ZnSiSbAs (I212121)

ZnSiSbAs was built from ZnSiAs2 (I-42d) by replacing 50% of the As by Sb in an ordered pattern.

r2SCAN: meta-GGA DFT (our DFT code), gave the structure
HSE06: hybrid DFT (our DFT code), at the r2SCAN geometry
PBEsol: plane-wave DFT (our DFT code), relaxed for itself
PET-MAD-S 1.6: machine-learned potential, relaxed for itself

Computing times, on virtual CPUs of a shared AMD EPYC server
Method | k-points | One run
r2SCAN (our DFT code) | 6×6×6 | 2.5 min on 1 CPU
PBEsol (our DFT code) | 6×6×6 | 92 s on 1 CPU
GLLB-SC (GPAW) | 6×6×6 | not given
MGGAC (VASP) | 6×6×6 | not given
B1WC (VASP) | 3×3×3 | not given
HSE06 (our DFT code) | 3×3×3 | 2.3 min on 1 CPU
PET-MAD-S 1.6 | n/a | under 1 s on 1 CPU
One run is the wall time to compute the 8-atom cell from scratch, at fixed geometry with those k-points, plus any analysis of its bands, orbitals and charges, which differs between methods.

Spin-orbit coupling is left out of the properties listed below, though the crystal holds Sb.

Orthorhombic, I212121 (No. 24), with a = 5.809 Å, b = 5.863 Å, c = 11.459 Å
Si 4c (0, 1/4, 0.1164)
Zn 4c (0, 1/4, 0.6139)
As 4b (1/4, 0.485, 0)
Sb 4a (0.247, 0, 1/4)

Zn has 2 As at 2.50 and 2 Sb at 2.60 Å; Si has 2 As at 2.40 and 2 Sb at 2.56 Å.

Property | r2SCAN | HSE06 | PBEsol | PET-MAD-S 1.6
Band gap (eV) | 0.70 | 1.05 | 0.31 | n/a
Formation energy (eV/atom) | −0.117 | n/a | −0.028 | −0.120
Volume per atom (Å³) | 24.39 | n/a | 24.09 | 24.43
Bulk modulus (GPa) | n/a | n/a | 64 | 60
Harmonic-mean electron mass (m_e) | 0.092 | n/a | 0.046 | n/a
Harmonic-mean hole mass (m_e) | 0.14 | n/a | 0.09 | n/a
Shear modulus (GPa) | n/a | n/a | 37 | 37
Debye temperature from elasticity (K) | n/a | n/a | 310 | 311

In r2SCAN the gap is direct; the valence edge is mainly Sb p and As p. MGGAC in the program VASP disagrees on the harmonic-mean electron mass, giving 0.209 m_e.

At 0 K, r2SCAN finds no imaginary vibration at the zone centre. Its r2SCAN energy of mixing from ZnSiAs2 and ZnSiSb2 in the I-42d structure is +36 meV/atom.